Crystal record: NiAs3O9 (Cc)

The starting structure is that of VP3O9 (Cc), with V replaced by Ni, and P replaced by As.

Method
VASP relaxed the atoms and the lattice in PBE+U, with PBE PAW potentials (O, Ni_pv, As), a 520 eV cutoff, Gaussian smearing of 0.05 eV, U = 6.2 eV on Ni d and 4×4×3 k-points along the computed cell's own vectors. r2SCAN was run once at that geometry, with no U, from the same starting spins. The spins are collinear and spin–orbit coupling is left out, so no moment has an orbital part. An atom's moment is the part within a sphere round it, so the atoms' moments needn't add up to the cell's. In a test, such moments on V to Ni lay typically 0.2 to 0.4 μB from measured ordered moments. In a test, a search of spin orders like the one below ended with antiparallel spins for three in four known antiferromagnets, and with parallel ones for seven in eight ferromagnets.

Computing times, on virtual CPUs of a shared Intel Xeon server
Method | k-points | Work | Runs | Total CPU time
PBE+U (VASP) | 4×4×3 | 1 cell of 26 atoms, relaxed | 14 | 21 h
r2SCAN (VASP) | 4×4×3 | 1 cell of 26 atoms, fixed geometry | 1 | 3.4 h
A total includes any relaxation, mostly from another method's geometry, and further runs for band edges, spin states, other properties or references, whose cells and meshes can differ.

The PBE+U formation energy is against the pure elements, each relaxed by the same method but with no U on Ni. It includes the fitted corrections of Wang et al. (2021) that the Materials Project uses: −0.687 eV for each O and −2.541 eV for each Ni. In a test on known compounds, such values lay typically 0.05 eV per atom from measured enthalpies, and over 0.18 in one case of ten. It doesn't show whether the crystal is stable against other compounds.

Structure
The crystal is monoclinic (Cc). Its 26-atom cell in extended XYZ format, in Å:
26
Lattice="6.8917 -3.3612 -0.0518 6.8917 3.3612 -0.0518 -5.959 0 7.8484" pbc="T T T"
O 7.311 0.342 1.619
O 4.331 -0.342 5.543
O 1.169 -0.604 6.855
O 4.148 0.604 2.931
O 4.603 2.332 4.874
O 7.583 -2.332 0.95
O 4.531 0.235 0.227
O 1.551 -0.235 4.151
O 2.066 1.833 5.981
O 5.045 -1.833 2.057
O 6.36 -0.269 7.535
O 9.34 0.269 3.611
O 6.29 2.568 2.49
O 3.311 -2.568 6.415
O 2.338 -1.122 1.605
O -0.641 1.122 5.529
O 6.763 0.698 4.361
O 9.742 -0.698 0.437
Ni 7.94 1.575 3.003
Ni 4.96 -1.575 6.927
As 8.061 -0.685 0.516
As 5.082 0.685 4.44
As 6.007 -3.088 1.226
As 3.028 3.088 5.15
As 3.909 -0.54 1.598
As 0.929 0.54 5.522

Spin moments in μB, in the same order of atoms:
PBE+U: 0.13 0.13 0.01 0.01 0.02 0.02 0.13 0.13 0.02 0.02 0.09 0.09 0.10 0.10 0.07 0.07 0.09 0.09 2.20 2.20 0.01 0.01 0.01 0.01 0.01 0.01
r2SCAN: −0.07 −0.07 −0.01 −0.01 0.00 0.00 −0.07 −0.07 0.00 0.00 0.01 0.01 0.00 0.00 0.02 0.02 0.04 0.04 1.06 1.06 0.01 0.01 0.01 0.01 0.01 0.01

Results
Net spin moment of the 26-atom cell: PBE+U gives 6.00 μB, r2SCAN gives 2.00 μB
Formation energy: PBE+U gives −1.393 eV/atom
Volume: PBE+U gives 13.91 Å³ per atom

In PBE+U the state given has parallel spins, and a gap at the computed k-points. Its spins started with sizes of 1 μB on Ni. The crystal was first relaxed from a start with parallel spins, and one other pattern of signs was then tried at that geometry. The first state is the one given. The other had antiparallel spins that cancel, and lay 4 meV per atom of Ni above it. So small a difference leaves the true order open. The relaxation kept the symmetry of the atoms and their starting spins. Any distortions of under 0.02 Å were then averaged out. r2SCAN reached another spin state than PBE+U did.